KAsTe2 (P4/mbm)

The starting structure is that of KAuSe2 (P4/mbm), with Au replaced by As and Se replaced by Te.

r2SCAN: meta-GGA DFT (VASP), gave the structure
PBEsol: plane-wave DFT (VASP), relaxed for itself
PET-MAD-S 1.6: machine-learned potential, relaxed for itself
WC: plane-wave DFT with the Wu-Cohen GGA (GPAW), at the r2SCAN geometry

Computing times, on virtual CPUs of a shared AMD EPYC server
Method | k-points | One run
r2SCAN (VASP) | 5×5×10 | not given
r2SCAN (GPAW) | 5×5×10 | 4 min on 6 CPUs
PBEsol (VASP) | 5×5×10 | not given
WC (GPAW) | 5×5×10 | 3.8 min on 2 CPUs
r2SCAN+rVV10 (VASP) | 5×5×10 | not given
PET-MAD-S 1.6 | n/a | under 1 s on 1 CPU
One run is the wall time to compute the 8-atom cell from scratch, at fixed geometry with those k-points, plus any analysis of its bands, orbitals and charges, which differs between methods.

A machine-learned potential finds that this structure, once disturbed, distorts and gains at least 180 meV per atom. The density of states is a broadened average over interpolated bands, and can be 20% or more from the value at the Fermi level itself.

The crystal is tetragonal (P4/mbm). Its primitive cell in fractional coordinates:
a, b, c = 8.353, 8.353, 3.844 Å; α, β, γ = 90°, 90°, 90°
K 0.5 0.5 0
K 0 0 0
As 0 0.5 0
As 0.5 0 0
Te 0.3323 0.1677 0.5
Te 0.8323 0.3323 0.5
Te 0.1677 0.6677 0.5
Te 0.6677 0.8323 0.5

Method | Formation energy (eV/atom) | Volume per atom (Å³) | Bulk modulus (GPa) | Density of states at E_F (states/eV per atom)
r2SCAN | −0.303 | 33.52 | n/a | 0.63
PBEsol | −0.213 | 31.52 | n/a | 0.72
PET-MAD-S 1.6 | −0.331 | 34.24 | 17 | n/a
WC | n/a | n/a | n/a | 0.70

It has no band gap in r2SCAN, and the states at the Fermi level are mainly Te p and As p.

At 0 K, PET-MAD-S 1.6 finds it unstable, with imaginary vibration at the zone centre (down to 129i cm⁻¹).